Relaxed structures: CsAuZnTe2

In CsAuZnTe2, every Zn atom was replaced by Cu or Hg. Each began in the structure of CsAuZnTe2, and the atoms and the lattice relaxed within its symmetry.

CsAuZnTe2 (Cmme), relaxed in LDA+U (VASP):
{"group": "Cmme", "cell": {"a": 6.371, "b": 14.01, "c": 7.079}, "sites": [["Au", "4d", 0, 0, 0.5], ["Cs", "4g", 0, 0.25, 0.7237], ["Te", "8m", 0, 0.1071, 0.2054], ["Zn", "4a", 0.25, 0, 0]]}

CsAuZnTe2 (Cmme), relaxed in vdW-DF-cx (SIESTA):
{"group": "Cmme", "cell": {"a": 6.482, "b": 14.4, "c": 7.158}, "sites": [["Au", "4d", 0, 0, 0.5], ["Cs", "4g", 0, 0.25, 0.7225], ["Te", "8m", 0, 0.1104, 0.2058], ["Zn", "4a", 0.25, 0, 0]]}

CsAuCuTe2 (Cmme), relaxed in PBEsol (our DFT code):
{"group": "Cmme", "cell": {"a": 6.688, "b": 12.293, "c": 7.599}, "sites": [["Au", "4d", 0, 0, 0.5], ["Cs", "4g", 0, 0.25, 0.2545], ["Cu", "4a", 0.25, 0, 0], ["Te", "8m", 0, 0.0982, 0.8012]]}

CsAuCuTe2 (Cmme), relaxed in HSE06 (our DFT code) (doubtful: it relaxed to a cell whose proportions differ from the given one's by over 8%):
{"group": "Cmme", "cell": {"a": 7.305, "b": 12.368, "c": 7.536}, "sites": [["Au", "4d", 0, 0, 0.5], ["Cs", "4g", 0, 0.25, 0.7523], ["Cu", "4a", 0.25, 0, 0], ["Te", "8m", 0, 0.0941, 0.1929]]}

CsAuHgTe2 (Cmme), relaxed in LDA+U (VASP):
{"group": "Cmme", "cell": {"a": 6.795, "b": 14.121, "c": 7.098}, "sites": [["Au", "4d", 0, 0, 0.5], ["Cs", "4g", 0, 0.25, 0.7377], ["Hg", "4a", 0.25, 0, 0], ["Te", "8m", 0, 0.1162, 0.2243]]}

CsAuHgTe2 (Cmme), relaxed in vdW-DF-cx (SIESTA):
{"group": "Cmme", "cell": {"a": 6.786, "b": 14.762, "c": 7.027}, "sites": [["Au", "4d", 0, 0, 0.5], ["Cs", "4g", 0, 0.25, 0.7305], ["Hg", "4a", 0.25, 0, 0], ["Te", "8m", 0, 0.1193, 0.2224]]}
